Orthorhombic NaSnI3 from first principles

This crystal was built from NaSnBr3 (Cmc21) by replacing Br by I.

The geometry is from r2SCAN+rVV10 (our DFT code, 500 eV cutoff) under symmetry constraints. Single-point runs followed with the hybrid HSE06 (our DFT code). Values from rVV10 (our DFT code) follow a separate relaxation.

Computing times, on virtual CPUs of a shared AMD EPYC server
Method | k-points | One run
r2SCAN+rVV10 (our DFT code) | 6×3×6 | 89 s on 2 CPUs
rVV10 (our DFT code) | 6×3×6 | 88 s on 1 CPU
MGGAC (VASP) | 6×3×6 | not given
r2SCAN (GPAW) | 6×3×6 | not given
M08-HX (VASP) | 3×2×3 | not given
HSE06 (our DFT code) | 3×2×3 | 49 s on 2 CPUs
One run is the wall time to compute the 10-atom cell from scratch, at fixed geometry with those k-points, plus any analysis of its bands, orbitals and charges, which differs between methods.

Spin-orbit coupling is left out of the properties listed below, though the crystal holds I. The formation energy's elemental references include the I2 molecule.

data_NaSnI3
_symmetry_space_group_name_H-M 'Cmc21'
_symmetry_Int_Tables_number 36
_cell_length_a 4.495
_cell_length_b 22.241
_cell_length_c 7.752
_cell_angle_alpha 90
_cell_angle_beta 90
_cell_angle_gamma 90
loop_
_atom_site_label
_atom_site_fract_x
_atom_site_fract_y
_atom_site_fract_z
Na1 0 0.16 0.0013
I1 0 0.0769 0.6632
I2 0 0.2491 0.3372
I3 0 0.5819 0.1705
Sn1 0 0.6509 0.4932

Property | Method and value
Band gap (eV) | r2SCAN+rVV10 gives 2.28, HSE06 gives 2.64, rVV10 gives 1.96
Formation energy (eV/atom) | r2SCAN+rVV10 gives −1.122, rVV10 gives −1.128
Volume per atom (Å³) | r2SCAN+rVV10 gives 38.75, rVV10 gives 39.24
Harmonic-mean electron mass (m_e) | r2SCAN+rVV10 gives 0.536, rVV10 gives 0.435

In r2SCAN+rVV10 the gap is indirect; the valence edge is mainly I p and Sn s; the conduction edge is mainly Sn p. M08-HX typically makes a semiconductor's gap 2.1 eV too wide. The hybrid M08-HX in the program VASP disagrees on the band gap, giving 4.82 eV. Local-orbital LDA in the program SIESTA disagrees on the volume per atom, giving 35.98 Å³.

At 0 K, r2SCAN+rVV10 finds no imaginary vibration at the zone centre, though rVV10 finds it unstable against strain.